Relaxed structures: CdZnO2

Shear strain was applied to CdZnO2 between [0001] and [1-100]. The strain is the decrease of the right angle between them, in hundredths of a radian. Only the atoms relaxed in the strained cells.

CdZnO2 (P3m1), relaxed in PBE (Quantum ESPRESSO):
{"group": "P3m1", "cell": {"a": 3.437, "c": 11.333}, "sites": [["Cd", "1a", 0, 0, 0.2665], ["Cd", "1c", "2/3", "1/3", 0.9915], ["O", "1a", 0, 0, 0.4633], ["O", "1a", 0, 0, 0.9122], ["O", "1c", "2/3", "1/3", 0.1861], ["O", "1c", "2/3", "1/3", 0.6887], ["Zn", "1a", 0, 0, 0.7385], ["Zn", "1c", "2/3", "1/3", 0.5138]]}

CdZnO2 (P3m1), +1.5% shear strain between [0001] and [1-100], relaxed in PBE (Quantum ESPRESSO):
{"group": "Cm", "cell": {"a": 5.953, "b": 3.437, "c": 11.333, "beta": 90.86}, "sites": [["Cd", "2a", 0.0004, 0, 0.2665], ["Cd", "2a", 0.3381, 0, 0.9916], ["O", "2a", 0.0024, 0, 0.9123], ["O", "2a", 0.3313, 0, 0.1861], ["O", "2a", 0.333, 0, 0.6887], ["O", "2a", 0.4962, 0.5, 0.4633], ["Zn", "2a", 0.001, 0, 0.7385], ["Zn", "2a", 0.331, 0, 0.5138]]}

CdZnO2 (P3m1), +3% shear strain between [0001] and [1-100], relaxed in PBE (Quantum ESPRESSO):
{"group": "Cm", "cell": {"a": 5.954, "b": 3.437, "c": 11.334, "beta": 91.72}, "sites": [["Cd", "2a", 0.0008, 0, 0.2665], ["Cd", "2a", 0.3428, 0, 0.9916], ["O", "2a", 0.0046, 0, 0.9123], ["O", "2a", 0.3293, 0, 0.186], ["O", "2a", 0.3327, 0, 0.6887], ["O", "2a", 0.4924, 0.5, 0.4632], ["Zn", "2a", 0.002, 0, 0.7385], ["Zn", "2a", 0.3286, 0, 0.5137]]}

CdZnO2 (P3m1), +4.5% shear strain between [0001] and [1-100], relaxed in PBE (Quantum ESPRESSO):
{"group": "Cm", "cell": {"a": 5.955, "b": 3.437, "c": 11.336, "beta": 92.58}, "sites": [["Cd", "2a", 0.0011, 0, 0.2665], ["Cd", "2a", 0.3476, 0, 0.9919], ["O", "2a", 0.007, 0, 0.9124], ["O", "2a", 0.3272, 0, 0.1858], ["O", "2a", 0.3324, 0, 0.6887], ["O", "2a", 0.4886, 0.5, 0.4631], ["Zn", "2a", 0.0031, 0, 0.7386], ["Zn", "2a", 0.3263, 0, 0.5137]]}
